Relaxed structures: Pt6PdSn

In Pt6PdSn, one Sn atom in 4 was replaced by Si, Ga or Cd. All runs used one cell of 32 atoms, in which the atoms and the lattice relaxed.

Pt6PdSn (P4/mmm), relaxed in SG4 (VASP):
{"group": "P4/mmm", "cell": {"a": 3.955, "c": 7.871}, "sites": [["Pd", "1a", 0, 0, 0], ["Pt", "1c", 0.5, 0.5, 0], ["Pt", "1d", 0.5, 0.5, 0.5], ["Pt", "4i", 0, 0.5, 0.2471], ["Sn", "1b", 0, 0, 0.5]]}

Pt6PdSn (P4/mmm), relaxed in r2SCAN+SOC (our DFT code):
{"group": "P4/mmm", "cell": {"a": 3.988, "c": 7.898}, "sites": [["Pd", "1a", 0, 0, 0], ["Pt", "1c", 0.5, 0.5, 0], ["Pt", "1d", 0.5, 0.5, 0.5], ["Pt", "4i", 0, 0.5, 0.2477], ["Sn", "1b", 0, 0, 0.5]]}

Pt6PdSn (P4/mmm), relaxed in HSE06 (our DFT code):
{"group": "P4/mmm", "cell": {"a": 3.973, "c": 7.89}, "sites": [["Pd", "1a", 0, 0, 0], ["Pt", "1c", 0.5, 0.5, 0], ["Pt", "1d", 0.5, 0.5, 0.5], ["Pt", "4i", 0, 0.5, 0.2489], ["Sn", "1b", 0, 0, 0.5]]}

Si substituting for Sn in Pt6PdSn (P4/mmm), 1 in 4, relaxed in r2SCAN (our DFT code):
{"group": "I4mm", "cell": {"a": 7.855, "c": 16.198}, "sites": [["Pd", "2a", 0, 0, 0.0069], ["Pd", "2a", 0, 0, 0.493], ["Pd", "4b", 0, 0.5, 0.5], ["Pt", "8c", 0.2204, 0.2204, 0.7475], ["Pt", "8c", 0.2495, 0.2495, 0.4999], ["Pt", "8d", 0, 0.2461, 0.6181], ["Pt", "8d", 0, 0.2506, 0.8807], ["Pt", "8d", 0, 0.2508, 0.3697], ["Pt", "8d", 0, 0.2521, 0.1292], ["Si", "2a", 0, 0, 0.7877], ["Sn", "2a", 0, 0, 0.2489], ["Sn", "4b", 0, 0.5, 0.2488]]}

Si substituting for Sn in Pt6PdSn (P4/mmm), 1 in 4, relaxed in PBEsol (our DFT code):
{"group": "I4mm", "cell": {"a": 7.834, "c": 15.966}, "sites": [["Pd", "2a", 0, 0, 0.0053], ["Pd", "2a", 0, 0, 0.4947], ["Pd", "4b", 0, 0.5, 0.0001], ["Pt", "8c", 0.2285, 0.2285, 0.7484], ["Pt", "8c", 0.2496, 0.2496, 0.5], ["Pt", "8d", 0, 0.2453, 0.6201], ["Pt", "8d", 0, 0.2484, 0.8793], ["Pt", "8d", 0, 0.2513, 0.3719], ["Pt", "8d", 0, 0.252, 0.1274], ["Si", "2a", 0, 0, 0.7782], ["Sn", "2a", 0, 0, 0.2493], ["Sn", "4b", 0, 0.5, 0.2491]]}

Si substituting for Sn in Pt6PdSn (P4/mmm), 1 in 4, relaxed in SG4 (VASP):
{"group": "I4mm", "cell": {"a": 7.834, "c": 15.881}, "sites": [["Pd", "2a", 0, 0, 0.0045], ["Pd", "2a", 0, 0, 0.4956], ["Pd", "4b", 0, 0.5, 0.0002], ["Pt", "8c", 0.2318, 0.2318, 0.7489], ["Pt", "8c", 0.2496, 0.2496, 0.5001], ["Pt", "8d", 0, 0.2451, 0.6213], ["Pt", "8d", 0, 0.2475, 0.8786], ["Pt", "8d", 0, 0.2515, 0.3727], ["Pt", "8d", 0, 0.2519, 0.1268], ["Si", "2a", 0, 0, 0.7726], ["Sn", "2a", 0, 0, 0.2495], ["Sn", "4b", 0, 0.5, 0.2493]]}

Si substituting for Sn in Pt6PdSn (P4/mmm), 1 in 4, relaxed in r2SCAN+SOC (our DFT code):
{"group": "I4mm", "cell": {"a": 7.86, "c": 16.166}, "sites": [["Pd", "2a", 0, 0, 0.0063], ["Pd", "2a", 0, 0, 0.4938], ["Pd", "4b", 0, 0.5, 0.5], ["Pt", "8c", 0.2224, 0.2224, 0.7476], ["Pt", "8c", 0.2496, 0.2496, 0.4999], ["Pt", "8d", 0, 0.246, 0.6185], ["Pt", "8d", 0, 0.2504, 0.8804], ["Pt", "8d", 0, 0.2506, 0.3704], ["Pt", "8d", 0, 0.252, 0.1286], ["Si", "2a", 0, 0, 0.7865], ["Sn", "2a", 0, 0, 0.249], ["Sn", "4b", 0, 0.5, 0.2489]]}

Si substituting for Sn in Pt6PdSn (P4/mmm), 1 in 4, relaxed in HSE06 (our DFT code):
{"group": "I4mm", "cell": {"a": 7.825, "c": 16.19}, "sites": [["Pd", "2a", 0, 0, 0.0073], ["Pd", "2a", 0, 0, 0.4924], ["Pd", "4b", 0, 0.5, 0.4999], ["Pt", "8c", 0.2187, 0.2187, 0.7476], ["Pt", "8c", 0.249, 0.249, 0.5], ["Pt", "8d", 0, 0.246, 0.6181], ["Pt", "8d", 0, 0.2502, 0.8811], ["Pt", "8d", 0, 0.2508, 0.3686], ["Pt", "8d", 0, 0.2522, 0.1301], ["Si", "2a", 0, 0, 0.7871], ["Sn", "2a", 0, 0, 0.2488], ["Sn", "4b", 0, 0.5, 0.2488]]}

Ga substituting for Sn in Pt6PdSn (P4/mmm), 1 in 4, relaxed in r2SCAN (our DFT code):
{"group": "I4/mmm", "cell": {"a": 7.941, "c": 15.774}, "sites": [["Ga", "2b", 0, 0, 0.5], ["Pd", "4d", 0, 0.5, 0.25], ["Pd", "4e", 0, 0, 0.2485], ["Pt", "8f", 0.25, 0.25, 0.25], ["Pt", "8h", 0.2445, 0.2445, 0.5], ["Pt", "16n", 0, 0.2462, 0.3746], ["Pt", "16n", 0, 0.2514, 0.1247], ["Sn", "2a", 0, 0, 0], ["Sn", "4c", 0, 0.5, 0]]}

Ga substituting for Sn in Pt6PdSn (P4/mmm), 1 in 4, relaxed in PBEsol (our DFT code):
{"group": "I4/mmm", "cell": {"a": 7.886, "c": 15.732}, "sites": [["Ga", "2b", 0, 0, 0.5], ["Pd", "4d", 0, 0.5, 0.25], ["Pd", "4e", 0, 0, 0.2486], ["Pt", "8f", 0.25, 0.25, 0.25], ["Pt", "8h", 0.2444, 0.2444, 0.5], ["Pt", "16n", 0, 0.2464, 0.3742], ["Pt", "16n", 0, 0.2513, 0.1252], ["Sn", "2a", 0, 0, 0], ["Sn", "4c", 0, 0.5, 0]]}

Ga substituting for Sn in Pt6PdSn (P4/mmm), 1 in 4, relaxed in SG4 (VASP):
{"group": "I4/mmm", "cell": {"a": 7.875, "c": 15.72}, "sites": [["Ga", "2b", 0, 0, 0.5], ["Pd", "4d", 0, 0.5, 0.25], ["Pd", "4e", 0, 0, 0.2487], ["Pt", "8f", 0.25, 0.25, 0.25], ["Pt", "8h", 0.2447, 0.2447, 0.5], ["Pt", "16n", 0, 0.2465, 0.3742], ["Pt", "16n", 0, 0.2512, 0.1254], ["Sn", "2a", 0, 0, 0], ["Sn", "4c", 0, 0.5, 0]]}

Ga substituting for Sn in Pt6PdSn (P4/mmm), 1 in 4, relaxed in r2SCAN+SOC (our DFT code):
{"group": "I4/mmm", "cell": {"a": 7.94, "c": 15.777}, "sites": [["Ga", "2b", 0, 0, 0.5], ["Pd", "4d", 0, 0.5, 0.25], ["Pd", "4e", 0, 0, 0.2487], ["Pt", "8f", 0.25, 0.25, 0.25], ["Pt", "8h", 0.2445, 0.2445, 0.5], ["Pt", "16n", 0, 0.2463, 0.3745], ["Pt", "16n", 0, 0.2512, 0.125], ["Sn", "2a", 0, 0, 0], ["Sn", "4c", 0, 0.5, 0]]}

Ga substituting for Sn in Pt6PdSn (P4/mmm), 1 in 4, relaxed in HSE06 (our DFT code):
{"group": "I4/mmm", "cell": {"a": 7.913, "c": 15.752}, "sites": [["Ga", "2b", 0, 0, 0.5], ["Pd", "4d", 0, 0.5, 0.25], ["Pd", "4e", 0, 0, 0.2482], ["Pt", "8f", 0.25, 0.25, 0.25], ["Pt", "8h", 0.244, 0.244, 0.5], ["Pt", "16n", 0, 0.2464, 0.3747], ["Pt", "16n", 0, 0.2514, 0.1241], ["Sn", "2a", 0, 0, 0], ["Sn", "4c", 0, 0.5, 0]]}

Cd substituting for Sn in Pt6PdSn (P4/mmm), 1 in 4, relaxed in r2SCAN (our DFT code):
{"group": "I4/mmm", "cell": {"a": 7.954, "c": 15.852}, "sites": [["Cd", "2b", 0, 0, 0.5], ["Pd", "4d", 0, 0.5, 0.25], ["Pd", "4e", 0, 0, 0.2509], ["Pt", "8f", 0.25, 0.25, 0.25], ["Pt", "8h", 0.2495, 0.2495, 0], ["Pt", "16n", 0, 0.2499, 0.1262], ["Pt", "16n", 0, 0.251, 0.3736], ["Sn", "2a", 0, 0, 0], ["Sn", "4c", 0, 0.5, 0]]}

Cd substituting for Sn in Pt6PdSn (P4/mmm), 1 in 4, relaxed in PBEsol (our DFT code):
{"group": "I4/mmm", "cell": {"a": 7.904, "c": 15.779}, "sites": [["Cd", "2b", 0, 0, 0.5], ["Pd", "4d", 0, 0.5, 0.25], ["Pd", "4e", 0, 0, 0.2507], ["Pt", "8f", 0.25, 0.25, 0.25], ["Pt", "8h", 0.2496, 0.2496, 0], ["Pt", "16n", 0, 0.2501, 0.1266], ["Pt", "16n", 0, 0.2506, 0.3732], ["Sn", "2a", 0, 0, 0], ["Sn", "4c", 0, 0.5, 0]]}

Cd substituting for Sn in Pt6PdSn (P4/mmm), 1 in 4, relaxed in SG4 (VASP):
{"group": "I4/mmm", "cell": {"a": 7.894, "c": 15.769}, "sites": [["Cd", "2b", 0, 0, 0.5], ["Pd", "4d", 0, 0.5, 0.25], ["Pd", "4e", 0, 0, 0.2507], ["Pt", "8f", 0.25, 0.25, 0.25], ["Pt", "8h", 0.2494, 0.2494, 0], ["Pt", "16n", 0, 0.25, 0.1267], ["Pt", "16n", 0, 0.2508, 0.3731], ["Sn", "2a", 0, 0, 0], ["Sn", "4c", 0, 0.5, 0]]}

Cd substituting for Sn in Pt6PdSn (P4/mmm), 1 in 4, relaxed in r2SCAN+SOC (our DFT code):
{"group": "I4/mmm", "cell": {"a": 7.954, "c": 15.851}, "sites": [["Cd", "2b", 0, 0, 0.5], ["Pd", "4d", 0, 0.5, 0.25], ["Pd", "4e", 0, 0, 0.2508], ["Pt", "8f", 0.25, 0.25, 0.25], ["Pt", "8h", 0.2494, 0.2494, 0], ["Pt", "16n", 0, 0.25, 0.1264], ["Pt", "16n", 0, 0.2508, 0.3734], ["Sn", "2a", 0, 0, 0], ["Sn", "4c", 0, 0.5, 0]]}

Cd substituting for Sn in Pt6PdSn (P4/mmm), 1 in 4, relaxed in HSE06 (our DFT code):
{"group": "I4/mmm", "cell": {"a": 7.929, "c": 15.818}, "sites": [["Cd", "2b", 0, 0, 0.5], ["Pd", "4d", 0, 0.5, 0.25], ["Pd", "4e", 0, 0, 0.2509], ["Pt", "8f", 0.25, 0.25, 0.25], ["Pt", "8h", 0.2495, 0.2495, 0], ["Pt", "16n", 0, 0.2498, 0.1258], ["Pt", "16n", 0, 0.2512, 0.3737], ["Sn", "2a", 0, 0, 0], ["Sn", "4c", 0, 0.5, 0]]}
